Relaxed structures: CuAlSe2

In CuAlSe2, one Cu atom in 10 was replaced by P or Ti. All runs used one cell of 40 atoms, in which the atoms and the lattice relaxed.

P substituting for Cu in CuAlSe2 (I-42d), 1 in 10, relaxed in r2SCAN:
40
Lattice="2.9233 8.2782 -5.4885 -2.89 -8.319 -5.5343 -8.5923 2.7085 -5.4747" pbc="T T T"
P -7.564 4.521 -14.261
Al -5.741 2.925 -14.011
Cu -8.627 -0.061 -13.748
Se -7.116 -1.43 -12.453
Se -4.425 1.43 -12.543
Se -6.98 4.013 -12.032
Al -8.438 -2.845 -11.071
Cu -5.729 0.021 -11.067
Al -3.05 2.716 -11.094
Cu -5.654 5.672 -10.797
Cu 0.081 0.247 -10.702
Se -6.976 -4.239 -9.807
Se -4.395 -1.476 -9.686
Se -1.82 1.29 -9.71
Se -9.865 -1.482 -9.611
Se -7.222 1.324 -9.619
Se -4.295 4.123 -9.566
Se -4.247 9.579 -9.599
Cu -5.75 -2.864 -8.254
Al -3.026 -0.116 -8.279
Cu -5.776 2.712 -8.228
Al -2.783 5.447 -8.221
Al -8.585 0.01 -8.128
Se -1.248 4.08 -7.03
Se -7.154 -1.436 -6.859
Se -1.474 -1.395 -6.874
Se -4.32 1.322 -6.859
Se -4.351 -4.215 -6.82
Se -7.145 4.147 -6.805
Se 1.495 6.938 -6.786
Cu -2.669 2.716 -5.672
Al -0.046 5.525 -5.559
Cu -2.869 -2.834 -5.463
Al -5.734 -0.044 -5.485
Al -0.125 0.004 -5.439
Se -4.32 -1.421 -4.113
Se 1.335 4.209 -4.067
Se -1.47 1.375 -4.046
Cu -2.935 -0.017 -2.671
Al -0.035 2.774 -2.698

P substituting for Cu in CuAlSe2 (I-42d), 1 in 10, relaxed in PBEsol:
40
Lattice="2.9049 8.2162 -5.4467 -2.8762 -8.2474 -5.4806 -8.56 2.6959 -5.4331" pbc="T T T"
P -7.489 4.499 -14.333
Al -5.664 2.906 -13.89
Cu -8.602 -0.074 -13.61
Se -4.411 1.375 -12.424
Se -7.119 -1.417 -12.313
Se -6.983 4.037 -12.042
Cu -5.734 0.011 -10.97
Al -3.063 2.69 -10.978
Al -8.421 -2.848 -10.885
Cu -5.665 5.621 -10.769
Cu 0.039 0.242 -10.616
Se -6.857 -4.223 -9.717
Se -4.417 -1.464 -9.61
Se -7.151 1.354 -9.556
Se -9.866 -1.384 -9.537
Se -1.795 1.336 -9.544
Se -4.34 4.113 -9.493
Se -4.283 9.531 -9.482
Cu -5.721 -2.835 -8.155
Al -3.043 -0.118 -8.199
Al -8.538 0.065 -8.056
Cu -5.754 2.706 -8.142
Al -2.794 5.402 -8.14
Se -1.197 4.014 -7.034
Se -7.123 -1.421 -6.806
Se -1.49 -1.422 -6.816
Se -4.301 1.361 -6.781
Se -4.34 -4.164 -6.737
Se -7.128 4.093 -6.731
Se 1.499 6.95 -6.691
Cu -2.597 2.695 -5.657
Al -0.053 5.482 -5.526
Cu -2.894 -2.785 -5.409
Al -5.727 -0.012 -5.419
Al -0.117 0.007 -5.434
Se -4.297 -1.389 -4.056
Se -1.476 1.354 -4.021
Se 1.35 4.171 -4.046
Al -0.034 2.751 -2.672
Cu -2.9 -0.022 -2.645

Ti substituting for Cu in CuAlSe2 (I-42d), 1 in 10, spin-polarized, relaxed in r2SCAN:
{"group": "I-4", "cell": {"a": 12.596, "c": 11.073}, "sites": [["Al", "2a", 0, 0, 0], ["Al", "2d", 0, 0.5, 0.75], ["Al", "8g", 0.1001, 0.3039, 0.503], ["Al", "8g", 0.1021, 0.7975, 0.2468], ["Cu", "2c", 0, 0.5, 0.25], ["Cu", "8g", 0.0981, 0.7987, 0.7516], ["Cu", "8g", 0.1012, 0.299, 0.9995], ["Se", "8g", 0.0491, 0.6497, 0.1233], ["Se", "8g", 0.05, 0.6492, 0.6259], ["Se", "8g", 0.0512, 0.1485, 0.8752], ["Se", "8g", 0.0519, 0.1607, 0.3686], ["Se", "8g", 0.2487, 0.2499, 0.6252], ["Ti", "2b", 0, 0, 0.5]]}

Ti substituting for Cu in CuAlSe2 (I-42d), 1 in 10, spin-polarized, relaxed in PBEsol:
{"group": "I-4", "cell": {"a": 12.496, "c": 11.061}, "sites": [["Al", "2a", 0, 0, 0], ["Al", "2d", 0, 0.5, 0.75], ["Al", "8g", 0.1003, 0.3041, 0.5037], ["Al", "8g", 0.1021, 0.7974, 0.2468], ["Cu", "2c", 0, 0.5, 0.25], ["Cu", "8g", 0.098, 0.7994, 0.751], ["Cu", "8g", 0.1012, 0.299, 0.9995], ["Se", "8g", 0.0469, 0.6484, 0.1233], ["Se", "8g", 0.0501, 0.1506, 0.8753], ["Se", "8g", 0.0523, 0.6503, 0.626], ["Se", "8g", 0.0525, 0.1582, 0.3698], ["Se", "8g", 0.2487, 0.7513, 0.8744], ["Ti", "2b", 0, 0, 0.5]]}
